Orthorhombic Mg3S2Te from first principles

Mg3S2Te was derived from Zn3S2Te (Imm2; itself made from ZnS by substitution) by replacing Zn by Mg.

How was it computed?
The geometry is from PBEsol (VASP, 450 eV cutoff) under symmetry constraints. Single-point runs followed with the hybrid HSE06 (VASP). Values from the machine-learned potential PET-OMat-S follow a separate relaxation.

Computing times, on virtual CPUs of a shared Intel Xeon server
Method | k-points | One run
PBEsol (VASP) | 7×7×7 | 97 s on 1 CPU
r2SCAN (VASP) | 7×7×7 | 2.5 min on 2 CPUs
mTASK (VASP) | 7×7×7 | 5.2 min on 1 CPU
LC-ωPBE (VASP) | 4×4×4 | 1.9 min on 8 CPUs
HSE06 (VASP) | 4×4×4 | 77 s on 8 CPUs
PET-OMat-S | n/a | under 1 s on 1 CPU
One run is the wall time to compute the 6-atom cell from scratch, at fixed geometry with those k-points, plus any analysis of its bands, orbitals and charges, which differs between methods.

Spin-orbit coupling is left out of the properties listed below, though the crystal holds Te. The formation energy's elemental references include the S8 molecule.

Where are the atoms?
The crystal is orthorhombic (Imm2). Its primitive cell in extended XYZ format, in Å:
6
Lattice="-4.1837 0 0 0 0 -5.8531 2.0919 -6.2829 -2.9265" pbc="T T T"
S 0 -2.147 -1.477
S -2.092 -4.136 -4.403
Mg 0 0 -0.28
Mg -2.092 -2.294 -2.79
Mg 0 -3.989 -5.717
Te -2.092 0 -4.355

What is known of its stability?
At 0 K, PBEsol finds no imaginary vibration at the zone centre.

What does the calculation predict?
Band gap (eV): PBEsol gives 1.87, HSE06 gives 2.85
Formation energy (eV/atom): PBEsol gives −1.190, PET-OMat-S gives −1.213
Volume per atom (Å³): PBEsol gives 25.64, PET-OMat-S gives 26.36
Mean static permittivity: PBEsol gives 7.5
Bulk modulus (GPa): PBEsol gives 50, PET-OMat-S gives 46

In PBEsol the gap is indirect; the valence edge is mainly Te p; the conduction edge is mainly S s, Mg s and Te s. LC-ωPBE typically makes a semiconductor's gap 4.5 eV too wide. The hybrid LC-ωPBE in the program VASP disagrees on the band gap, giving 7.61 eV. mTASK in the program VASP disagrees on the band gap, giving 4.25 eV.